Relaxed structures: Ca4IrCu

Films of Ca4IrCu with (001) faces were cut to different thicknesses. Each has the bulk's composition, and bare surfaces. Indices refer to the conventional cell of the ordered crystal (C2/c). The in-plane lattice was held at the bulk's, and all atoms relaxed.

Ca4IrCu (C2/c), relaxed in PBEsol:
{"group": "C2/c", "cell": {"a": 9.107, "b": 13.357, "c": 6.278, "beta": 122.39}, "sites": [["Ca", "8f", 0.1206, 0.1719, 0.591], ["Ca", "8f", 0.2058, 0.4384, 0.7759], ["Cu", "4e", 0, 0.3631, 0.25], ["Ir", "4e", 0, 0.0008, 0.75]]}

The (001) surface of Ca4IrCu (C2/c), 5.3 Å film, relaxed in r2SCAN:
12
Lattice="8.1778 0.0111 0 -2.9642 7.6217 0 0 0 17.3362" pbc="T T F"
Ca 1.985 4.843 6.493
Ca -0.158 1.015 6.672
Ca 3.214 1.239 7.595
Ca -1.782 4.71 7.608
Ir 0.889 3.121 8.365
Cu 3.925 6.392 8.412
Cu 3.217 4.063 8.924
Ir -1.925 7.323 8.971
Ca 6.892 1.594 9.742
Ca 0.745 5.735 9.728
Ca 2.086 1.808 10.664
Ca 5.156 5.613 10.843

The (001) surface of Ca4IrCu (C2/c), 5.3 Å film, relaxed in PBEsol:
12
Lattice="8.0833 -0.0068 0 -2.9465 7.5271 0 0 0 17.3362" pbc="T T F"
Ca 1.956 4.768 6.523
Ca -0.17 0.999 6.679
Ca 3.187 1.206 7.604
Ca -1.785 4.651 7.625
Ir 0.87 3.051 8.376
Cu 3.832 6.321 8.412
Cu 3.205 3.98 8.924
Ir -1.916 7.257 8.96
Ca 6.796 1.568 9.733
Ca 0.738 5.657 9.711
Ca 2.069 1.782 10.657
Ca 5.081 5.534 10.813

The (001) surface of Ca4IrCu (C2/c), 8.0 Å film, relaxed in r2SCAN:
18
Lattice="8.1778 0.0111 0 -2.9642 7.6217 0 0 0 19.9872" pbc="T T F"
Ca -1.908 5.449 6.924
Ca 2.912 7.151 6.872
Ca 0.331 2.331 7.15
Cu 5.493 2.436 7.287
Ca 2.862 0.529 8.389
Ir 5.096 7.441 8.452
Ca 3.72 4.04 8.924
Ca 6.633 1.894 9.911
Ir 1.322 2.202 9.994
Cu 3.022 6.637 9.994
Ca 0.576 4.989 10.076
Ca -2.482 6.922 11.063
Ir 3.028 4.413 11.535
Ca 3.44 1.376 11.599
Cu -0.343 5.853 12.7
Ca 0.841 3.078 12.837
Ca 5.3 4.04 13.063
Ca 2.504 6.554 13.115

The (001) surface of Ca4IrCu (C2/c), 8.0 Å film, relaxed in PBEsol:
18
Lattice="8.0833 -0.0068 0 -2.9465 7.5271 0 0 0 19.9872" pbc="T T F"
Ca 2.909 7.068 6.912
Ca -1.872 5.426 6.976
Ca 0.357 2.361 7.177
Cu 5.457 2.417 7.31
Ca 2.896 0.559 8.389
Ir 5.072 7.413 8.489
Ca 3.691 4.014 8.931
Ca 6.532 1.885 9.924
Ir 1.311 2.164 9.994
Cu 2.925 6.576 9.994
Ca 0.523 4.929 10.063
Ca -2.494 6.801 11.056
Ir 2.926 4.271 11.498
Ca 3.382 1.271 11.598
Cu -0.364 5.736 12.677
Ca 0.78 2.981 12.81
Ca 5.198 3.936 13.011
Ca 2.461 6.411 13.075

The (001) surface of Ca4IrCu (C2/c), 10.6 Å film, relaxed in r2SCAN:
24
Lattice="8.1778 0.0111 0 -2.9642 7.6217 0 0 0 22.6381" pbc="T T F"
Ca -1.063 6.018 6.445
Ca 3.767 7.112 6.706
Ca 2.172 3.375 7.169
Ir 0.957 0.787 7.663
Cu 4.87 4.535 7.797
Ca 3.654 0.57 8.561
Ca 7.077 2.588 8.57
Ir 1.571 2.11 9.842
Ca 5.502 6.815 9.751
Ca 1.093 4.963 10.462
Cu 5.651 0.55 10.591
Ca 4.167 3.417 10.562
Cu -1.795 5.095 12.047
Ca -0.311 2.229 12.076
Ca 2.763 0.683 12.176
Ir 2.286 3.536 12.796
Ca 3.568 6.463 12.887
Ca 4.957 3.069 14.068
Ca 0.202 5.076 14.077
Cu 7.164 1.121 14.841
Ir 2.899 4.859 14.975
Ca 1.684 2.271 15.469
Ca 5.303 6.166 15.933
Ca 1.955 7.249 16.193

The (001) surface of Ca4IrCu (C2/c), 10.6 Å film, relaxed in PBEsol:
24
Lattice="8.0833 -0.0068 0 -2.9465 7.5271 0 0 0 22.6381" pbc="T T F"
Ca -1.078 5.938 6.516
Ca 3.713 7.032 6.757
Ca 2.116 3.364 7.231
Ir 0.938 0.788 7.69
Cu 4.793 4.477 7.848
Ca 3.609 0.595 8.568
Ca 6.995 2.551 8.616
Ca 5.422 6.738 9.78
Ir 1.559 2.108 9.902
Ca 1.056 4.925 10.476
Cu 5.581 0.534 10.592
Ca 4.13 3.378 10.569
Cu -1.781 5.029 12.046
Ca -0.33 2.185 12.069
Ca 2.743 0.637 12.162
Ir 2.241 3.454 12.736
Ca 3.514 6.345 12.858
Ca 4.888 3.005 14.022
Ca 0.191 4.967 14.07
Cu 7.09 1.078 14.79
Ir 2.861 4.774 14.948
Ca 1.684 2.198 15.407
Ca 5.224 6.051 15.881
Ca 1.931 7.151 16.122
